Relaxed structures: Zn3S2Se

In Zn3S2Se, every Zn atom was replaced by Mg, Cd or Hg. Each began in the structure of Zn3S2Se, and the atoms and the lattice relaxed within its symmetry.

Zn3S2Se (P3m1), relaxed in rSCAN (VASP):
{"group": "P3m1", "cell": {"a": 3.872, "c": 9.484}, "sites": [["S", "1a", 0, 0, 0.2552], ["S", "1c", "2/3", "1/3", 0.5794], ["Se", "1b", "1/3", "2/3", 0.9152], ["Zn", "1a", 0, 0, 0.01], ["Zn", "1b", "1/3", "2/3", 0.657], ["Zn", "1c", "2/3", "1/3", 0.3331]]}

Zn3S2Se (P3m1), relaxed in LDA (SIESTA):
{"group": "P3m1", "cell": {"a": 3.835, "c": 9.424}, "sites": [["S", "1a", 0, 0, 0.256], ["S", "1c", "2/3", "1/3", 0.5789], ["Se", "1b", "1/3", "2/3", 0.9142], ["Zn", "1a", 0, 0, 0.012], ["Zn", "1b", "1/3", "2/3", 0.6556], ["Zn", "1c", "2/3", "1/3", 0.3333]]}

Mg3S2Se (P3m1), relaxed in r2SCAN (our DFT code):
{"group": "P3m1", "cell": {"a": 4.069, "c": 9.98}, "sites": [["Mg", "1a", 0, 0, 0.0098], ["Mg", "1b", "1/3", "2/3", 0.6572], ["Mg", "1c", "2/3", "1/3", 0.3335], ["S", "1a", 0, 0, 0.2555], ["S", "1c", "2/3", "1/3", 0.5792], ["Se", "1b", "1/3", "2/3", 0.9149]]}

Mg3S2Se (P3m1), relaxed in rSCAN (VASP):
{"group": "P3m1", "cell": {"a": 4.058, "c": 9.955}, "sites": [["Mg", "1a", 0, 0, 0.0099], ["Mg", "1b", "1/3", "2/3", 0.657], ["Mg", "1c", "2/3", "1/3", 0.3336], ["S", "1a", 0, 0, 0.2555], ["S", "1c", "2/3", "1/3", 0.5791], ["Se", "1b", "1/3", "2/3", 0.9148]]}

Cd3S2Se (P3m1), relaxed in rSCAN (VASP):
{"group": "P3m1", "cell": {"a": 4.214, "c": 10.336}, "sites": [["Cd", "1a", 0, 0, 0.0096], ["Cd", "1b", "1/3", "2/3", 0.6576], ["Cd", "1c", "2/3", "1/3", 0.3332], ["S", "1a", 0, 0, 0.2555], ["S", "1c", "2/3", "1/3", 0.5798], ["Se", "1b", "1/3", "2/3", 0.9144]]}

Hg3S2Se (P3m1), relaxed in rSCAN (VASP):
{"group": "P3m1", "cell": {"a": 4.255, "c": 10.448}, "sites": [["Hg", "1a", 0, 0, 0.0103], ["Hg", "1b", "1/3", "2/3", 0.6576], ["Hg", "1c", "2/3", "1/3", 0.3332], ["S", "1a", 0, 0, 0.2552], ["S", "1c", "2/3", "1/3", 0.5797], ["Se", "1b", "1/3", "2/3", 0.914]]}

Hg3S2Se (P3m1), relaxed in LDA (SIESTA):
{"group": "P3m1", "cell": {"a": 4.181, "c": 10.285}, "sites": [["Hg", "1a", 0, 0, 0.0125], ["Hg", "1b", "1/3", "2/3", 0.6556], ["Hg", "1c", "2/3", "1/3", 0.3333], ["S", "1a", 0, 0, 0.2562], ["S", "1c", "2/3", "1/3", 0.5795], ["Se", "1b", "1/3", "2/3", 0.9129]]}
